Relaxed structures: MgAg2SiS4

Biaxial strain was applied to MgAg2SiS4 in the (001) plane. Positive strain is tensile. The atoms and the rest of the lattice relaxed, so that the only stress is the imposed one.

MgAg2SiS4 (I-4), +1.5% biaxial strain in the (001) plane, relaxed in PBEsol (Quantum ESPRESSO):
{"group": "I-4", "cell": {"a": 5.69, "c": 10.485}, "sites": [["Ag", "2a", 0, 0, 0], ["Ag", "2c", 0, 0.5, 0.25], ["Mg", "2d", 0, 0.5, 0.75], ["S", "8g", 0.2157, 0.2241, 0.6153], ["Si", "2b", 0, 0, 0.5]]}

MgAg2SiS4 (I-4), +3% biaxial strain in the (001) plane, relaxed in PBEsol (Quantum ESPRESSO):
{"group": "I-4", "cell": {"a": 5.774, "c": 10.244}, "sites": [["Ag", "2a", 0, 0, 0], ["Ag", "2c", 0, 0.5, 0.25], ["Mg", "2d", 0, 0.5, 0.75], ["S", "8g", 0.2149, 0.2232, 0.6157], ["Si", "2b", 0, 0, 0.5]]}

MgAg2SiS4 (I-4), +4.5% biaxial strain in the (001) plane, relaxed in PBEsol (Quantum ESPRESSO):
{"group": "I-4", "cell": {"a": 5.858, "c": 10.0}, "sites": [["Ag", "2a", 0, 0, 0], ["Ag", "2c", 0, 0.5, 0.25], ["Mg", "2d", 0, 0.5, 0.75], ["S", "8g", 0.214, 0.2224, 0.6162], ["Si", "2b", 0, 0, 0.5]]}

MgAg2SiS4 (I-4), +4.5% biaxial strain in the (001) plane, other dimensions held, relaxed in PBEsol (Quantum ESPRESSO):
{"group": "I-4", "cell": {"a": 5.858, "c": 10.721}, "sites": [["Ag", "2a", 0, 0, 0], ["Ag", "2c", 0, 0.5, 0.25], ["Mg", "2d", 0, 0.5, 0.75], ["S", "8g", 0.2121, 0.2207, 0.6146], ["Si", "2b", 0, 0, 0.5]]}
